Relaxed structures: In7AlSb8

A uniaxial stress strained In7AlSb8 along [010]. Positive strain is tensile. Indices refer to the conventional cell of the ordered crystal (Amm2). On the cubic axes of the simpler crystal in which Al and In aren't told apart, [010] is of the type <110>. The atoms and the rest of the lattice relaxed, so that the only stress is the imposed one.

In7AlSb8 (Amm2), relaxed in PBEsol:
{"group": "Amm2", "cell": {"a": 9.15, "b": 9.176, "c": 12.93}, "sites": [["Al", "2b", 0.5, 0, 0.5002], ["In", "2a", 0, 0, 0.4997], ["In", "2a", 0, 0, 0.9993], ["In", "2b", 0.5, 0, 0.9995], ["In", "8f", 0.2537, 0.2492, 0.7497], ["Sb", "4c", 0.25, 0, 0.1255], ["Sb", "4c", 0.26, 0, 0.621], ["Sb", "4d", 0, 0.2491, 0.8734], ["Sb", "4e", 0.5, 0.2408, 0.3812]]}

In7AlSb8 (Amm2), relaxed in r2SCAN0:
{"group": "Amm2", "cell": {"a": 9.129, "b": 9.128, "c": 12.916}, "sites": [["Al", "2b", 0.5, 0, 0.5005], ["In", "2a", 0, 0, 0.5001], ["In", "2a", 0, 0, 0.9997], ["In", "2b", 0.5, 0, 0.9997], ["In", "8f", 0.2535, 0.2495, 0.7501], ["Sb", "4c", 0.2501, 0, 0.125], ["Sb", "4c", 0.26, 0, 0.621], ["Sb", "4d", 0, 0.249, 0.8732], ["Sb", "4e", 0.5, 0.2409, 0.3807]]}

In7AlSb8 (Amm2), -1% uniaxial strain along [010], relaxed in HSE06:
{"group": "Amm2", "cell": {"a": 9.196, "b": 9.102, "c": 13.036}, "sites": [["Al", "2b", 0.5, 0, 0.5007], ["In", "2a", 0, 0, 0.0001], ["In", "2a", 0, 0, 0.5002], ["In", "2b", 0.5, 0, 0.0002], ["In", "8f", 0.2537, 0.2493, 0.7504], ["Sb", "4c", 0.25, 0, 0.1248], ["Sb", "4c", 0.2603, 0, 0.6204], ["Sb", "4d", 0, 0.2489, 0.8728], ["Sb", "4e", 0.5, 0.2406, 0.3806]]}

In7AlSb8 (Amm2), -1% uniaxial strain along [010], relaxed in PBEsol:
{"group": "Amm2", "cell": {"a": 9.172, "b": 9.084, "c": 12.985}, "sites": [["Al", "2b", 0.5, 0, 0.5009], ["In", "2a", 0, 0, 0.0002], ["In", "2a", 0, 0, 0.5004], ["In", "2b", 0.5, 0, 0], ["In", "8f", 0.2537, 0.2493, 0.7505], ["Sb", "4c", 0.2501, 0, 0.1246], ["Sb", "4c", 0.2599, 0, 0.6205], ["Sb", "4d", 0, 0.249, 0.8727], ["Sb", "4e", 0.5, 0.2406, 0.3805]]}

In7AlSb8 (Amm2), -1% uniaxial strain along [010], relaxed in r2SCAN:
{"group": "Amm2", "cell": {"a": 9.208, "b": 9.115, "c": 13.051}, "sites": [["Al", "2b", 0.5, 0, 0.5007], ["In", "2a", 0, 0, 0.0001], ["In", "2a", 0, 0, 0.5002], ["In", "2b", 0.5, 0, 0.0001], ["In", "8f", 0.2538, 0.2493, 0.7504], ["Sb", "4c", 0.2501, 0, 0.1248], ["Sb", "4c", 0.2604, 0, 0.6203], ["Sb", "4d", 0, 0.2489, 0.8728], ["Sb", "4e", 0.5, 0.2404, 0.3807]]}

In7AlSb8 (Amm2), -1% uniaxial strain along [010], relaxed in r2SCAN0:
{"group": "Amm2", "cell": {"a": 9.131, "b": 9.037, "c": 12.979}, "sites": [["Al", "2b", 0.5, 0, 0.5007], ["In", "2a", 0, 0, 0.0003], ["In", "2a", 0, 0, 0.5005], ["In", "2b", 0.5, 0, 0.0002], ["In", "8f", 0.2535, 0.2494, 0.7505], ["Sb", "4c", 0.2501, 0, 0.1246], ["Sb", "4c", 0.2601, 0, 0.6206], ["Sb", "4d", 0, 0.249, 0.8728], ["Sb", "4e", 0.5, 0.241, 0.3802]]}

In7AlSb8 (Amm2), -2% uniaxial strain along [010], relaxed in HSE06:
{"group": "Amm2", "cell": {"a": 9.2, "b": 9.01, "c": 13.098}, "sites": [["Al", "2b", 0.5, 0, 0.5009], ["In", "2a", 0, 0, 0.0006], ["In", "2a", 0, 0, 0.5006], ["In", "2b", 0.5, 0, 0.0007], ["In", "8f", 0.2536, 0.2492, 0.7508], ["Sb", "4c", 0.25, 0, 0.1244], ["Sb", "4c", 0.2603, 0, 0.6199], ["Sb", "4d", 0, 0.2489, 0.8724], ["Sb", "4e", 0.5, 0.2406, 0.3801]]}

In7AlSb8 (Amm2), -2% uniaxial strain along [010], relaxed in PBEsol:
{"group": "Amm2", "cell": {"a": 9.177, "b": 8.992, "c": 13.049}, "sites": [["Al", "2b", 0.5, 0, 0.5012], ["In", "2a", 0, 0, 0.0008], ["In", "2a", 0, 0, 0.5008], ["In", "2b", 0.5, 0, 0.0005], ["In", "8f", 0.2536, 0.2492, 0.7509], ["Sb", "4c", 0.2501, 0, 0.1242], ["Sb", "4c", 0.2599, 0, 0.62], ["Sb", "4d", 0, 0.2489, 0.8723], ["Sb", "4e", 0.5, 0.2406, 0.38]]}

In7AlSb8 (Amm2), -2% uniaxial strain along [010], relaxed in r2SCAN:
{"group": "Amm2", "cell": {"a": 9.211, "b": 9.023, "c": 13.115}, "sites": [["Al", "2b", 0.5, 0, 0.5009], ["In", "2a", 0, 0, 0.0007], ["In", "2a", 0, 0, 0.5006], ["In", "2b", 0.5, 0, 0.0007], ["In", "8f", 0.2537, 0.2491, 0.7508], ["Sb", "4c", 0.2501, 0, 0.1245], ["Sb", "4c", 0.2605, 0, 0.6198], ["Sb", "4d", 0, 0.2488, 0.8724], ["Sb", "4e", 0.5, 0.2405, 0.3803]]}

In7AlSb8 (Amm2), -2% uniaxial strain along [010], relaxed in r2SCAN0:
{"group": "Amm2", "cell": {"a": 9.134, "b": 8.945, "c": 13.042}, "sites": [["Al", "2b", 0.5, 0, 0.5008], ["In", "2a", 0, 0, 0.0008], ["In", "2a", 0, 0, 0.5009], ["In", "2b", 0.5, 0, 0.0007], ["In", "8f", 0.2534, 0.2492, 0.7509], ["Sb", "4c", 0.2501, 0, 0.1243], ["Sb", "4c", 0.2601, 0, 0.6201], ["Sb", "4d", 0, 0.2489, 0.8724], ["Sb", "4e", 0.5, 0.241, 0.3798]]}

In7AlSb8 (Amm2), -3% uniaxial strain along [010], relaxed in HSE06:
{"group": "Amm2", "cell": {"a": 9.203, "b": 8.919, "c": 13.158}, "sites": [["Al", "2b", 0.5, 0, 0.5011], ["In", "2a", 0, 0, 0.0012], ["In", "2a", 0, 0, 0.501], ["In", "2b", 0.5, 0, 0.0013], ["In", "8f", 0.2536, 0.249, 0.7513], ["Sb", "4c", 0.25, 0, 0.1241], ["Sb", "4c", 0.2603, 0, 0.6194], ["Sb", "4d", 0, 0.2488, 0.872], ["Sb", "4e", 0.5, 0.2407, 0.3797]]}

In7AlSb8 (Amm2), -3% uniaxial strain along [010], relaxed in PBEsol:
{"group": "Amm2", "cell": {"a": 9.182, "b": 8.901, "c": 13.113}, "sites": [["Al", "2b", 0.5, 0, 0.5013], ["In", "2a", 0, 0, 0.0014], ["In", "2a", 0, 0, 0.5012], ["In", "2b", 0.5, 0, 0.0011], ["In", "8f", 0.2536, 0.2489, 0.7514], ["Sb", "4c", 0.2501, 0, 0.124], ["Sb", "4c", 0.26, 0, 0.6194], ["Sb", "4d", 0, 0.2488, 0.8719], ["Sb", "4e", 0.5, 0.2407, 0.3795]]}

In7AlSb8 (Amm2), -3% uniaxial strain along [010], relaxed in r2SCAN:
{"group": "Amm2", "cell": {"a": 9.215, "b": 8.931, "c": 13.178}, "sites": [["Al", "2b", 0.5, 0, 0.501], ["In", "2a", 0, 0, 0.0013], ["In", "2a", 0, 0, 0.501], ["In", "2b", 0.5, 0, 0.0013], ["In", "8f", 0.2537, 0.2488, 0.7512], ["Sb", "4c", 0.25, 0, 0.1242], ["Sb", "4c", 0.2605, 0, 0.6192], ["Sb", "4d", 0, 0.2487, 0.872], ["Sb", "4e", 0.5, 0.2406, 0.3798]]}

In7AlSb8 (Amm2), -3% uniaxial strain along [010], relaxed in r2SCAN0:
{"group": "Amm2", "cell": {"a": 9.137, "b": 8.854, "c": 13.104}, "sites": [["Al", "2b", 0.5, 0, 0.501], ["In", "2a", 0, 0, 0.0013], ["In", "2a", 0, 0, 0.5014], ["In", "2b", 0.5, 0, 0.0012], ["In", "8f", 0.2534, 0.2491, 0.7513], ["Sb", "4c", 0.2501, 0, 0.1239], ["Sb", "4c", 0.2602, 0, 0.6196], ["Sb", "4d", 0, 0.2488, 0.872], ["Sb", "4e", 0.5, 0.241, 0.3793]]}

In7AlSb8 (Amm2), -3% uniaxial strain along [010], other dimensions held, relaxed in HSE06:
{"group": "Amm2", "cell": {"a": 9.194, "b": 8.919, "c": 12.971}, "sites": [["Al", "2b", 0.5, 0, 0.5011], ["In", "2a", 0, 0, 0.0012], ["In", "2a", 0, 0, 0.5012], ["In", "2b", 0.5, 0, 0.0012], ["In", "8f", 0.2536, 0.2489, 0.7513], ["Sb", "4c", 0.25, 0, 0.1241], ["Sb", "4c", 0.2604, 0, 0.6193], ["Sb", "4d", 0, 0.2489, 0.8719], ["Sb", "4e", 0.5, 0.2406, 0.3797]]}

In7AlSb8 (Amm2), -3% uniaxial strain along [010], other dimensions held, relaxed in PBEsol:
{"group": "Amm2", "cell": {"a": 9.15, "b": 8.901, "c": 12.93}, "sites": [["Al", "2b", 0.5, 0, 0.5014], ["In", "2a", 0, 0, 0.0012], ["In", "2a", 0, 0, 0.5013], ["In", "2b", 0.5, 0, 0.0008], ["In", "8f", 0.2536, 0.2489, 0.7513], ["Sb", "4c", 0.2501, 0, 0.124], ["Sb", "4c", 0.26, 0, 0.6195], ["Sb", "4d", 0, 0.2489, 0.8719], ["Sb", "4e", 0.5, 0.2405, 0.3797]]}

In7AlSb8 (Amm2), -3% uniaxial strain along [010], other dimensions held, relaxed in r2SCAN:
{"group": "Amm2", "cell": {"a": 9.204, "b": 8.931, "c": 12.986}, "sites": [["Al", "2b", 0.5, 0, 0.5011], ["In", "2a", 0, 0, 0.0013], ["In", "2a", 0, 0, 0.5011], ["In", "2b", 0.5, 0, 0.0011], ["In", "8f", 0.2537, 0.2488, 0.7513], ["Sb", "4c", 0.2501, 0, 0.1242], ["Sb", "4c", 0.2605, 0, 0.6192], ["Sb", "4d", 0, 0.2488, 0.8719], ["Sb", "4e", 0.5, 0.2405, 0.3799]]}

In7AlSb8 (Amm2), -3% uniaxial strain along [010], other dimensions held, relaxed in r2SCAN0:
{"group": "Amm2", "cell": {"a": 9.129, "b": 8.854, "c": 12.916}, "sites": [["Al", "2b", 0.5, 0, 0.5011], ["In", "2a", 0, 0, 0.0014], ["In", "2a", 0, 0, 0.5015], ["In", "2b", 0.5, 0, 0.0011], ["In", "8f", 0.2534, 0.249, 0.7514], ["Sb", "4c", 0.2501, 0, 0.1239], ["Sb", "4c", 0.2602, 0, 0.6195], ["Sb", "4d", 0, 0.2489, 0.872], ["Sb", "4e", 0.5, 0.2409, 0.3794]]}
